Orthorhombic Cd2MnOTe2 from first principles

This crystal was built from Cd2MnSTe2 (Imm2; itself made from CdTe by substitution) by replacing S by O.

Structure relaxed by PBEsol in the program VASP.

Computing times, on virtual CPUs of a shared server
Method | k-points | One run
PBEsol (VASP) | 8×8×8 | 3.1 min on 6 CPUs
One run is the wall time to compute the 6-atom cell from scratch, at fixed geometry with those k-points, plus any analysis of its bands, orbitals and charges, which differs between methods.

The density of states is a broadened average over interpolated bands, and can be 20% or more from the value at the Fermi level itself. The orbitals' densities at the program's own Fermi level add up to more than the PBEsol density of states. Two such values in three are over 10% too low, and some by half. The formation energy's elemental references include antiferromagnetic fcc Mn. The spins were started parallel, and another order may lie lower.

The crystal is orthorhombic (Imm2). Its primitive cell in POSCAR format:
Cd2MnOTe2
1.0
0 -4.0984 0
-4.4718 0 0
2.2359 -2.0492 -8.0629
O Mn Cd Te
1 1 2 2
Direct
0.4276 0.0724 0.1448
0.9483 0.0517 0.1033
0.3886 0.6114 0.2228
0.6668 0.3332 0.6664
0.7693 0.7307 0.4614
0.0494 0.4506 0.9013

Property | PBEsol
Formation energy (eV/atom) | −0.433
Spin moment per atom (μB) | 0.83
Volume per atom (Å³) | 24.63
Density of states at E_F (states/eV per atom) | 0.09

It has no band gap in PBEsol, and the states at the Fermi level are mainly Mn d and Te p.